Relaxed structures: Ge3N4

The amount of C in Ge3N4 was varied, by putting it in place of one N atom (site 1 of 2) in cells of 28 and 14 atoms. In each cell the atoms and the lattice relaxed.

C substituting for N (site 1 of 2) in Ge3N4 (P63/m), 6.25% C, spin-polarized, relaxed in PBEsol (GPAW):
28
Lattice="0 0 6.2266 -4.0849 7.0234 0 -4.05 -7.0033 0" pbc="T T T"
N -5.178 -4.704 1.014
C -1.43 -2.132 1.014
N -5.575 -0.175 1.014
Ge -2.62 1.179 1.014
Ge -5.788 1.672 1.014
N -4.061 2.318 1.014
Ge -3.763 4.136 1.014
Ge -4.333 -4.153 2.571
N -4.075 -2.327 2.595
Ge -2.355 -1.648 2.596
Ge -5.513 -1.174 2.577
N -2.624 0.197 2.581
N -6.675 2.189 2.564
N -2.909 4.667 2.579
N -5.162 -4.724 4.127
N -1.44 -2.103 4.127
N -5.577 -0.155 4.127
Ge -2.635 1.216 4.127
Ge -5.796 1.694 4.127
N -4.079 2.366 4.127
Ge -3.814 4.194 4.127
Ge -4.333 -4.153 5.683
N -4.075 -2.327 5.659
Ge -2.355 -1.648 5.658
Ge -5.513 -1.174 5.677
N -2.624 0.197 5.673
N -6.675 2.189 5.69
N -2.909 4.667 5.675

C substituting for N (site 1 of 2) in Ge3N4 (P63/m), 12.5% C, spin-polarized, relaxed in PBEsol (GPAW):
14
Lattice="0 0 3.1297 -4.1216 7.0265 0 -4.0587 -6.9902 0" pbc="T T T"
N -5.165 -4.732 1.019
C -1.436 -2.088 1.019
N -5.628 -0.158 1.019
Ge -2.648 1.211 1.019
Ge -5.822 1.694 1.019
N -4.096 2.347 1.019
Ge -3.809 4.172 1.019
Ge -4.345 -4.149 2.584
N -4.106 -2.319 2.584
Ge -2.385 -1.63 2.584
Ge -5.545 -1.166 2.584
N -2.674 0.218 2.584
N -6.702 2.221 2.584
N -2.903 4.632 2.584
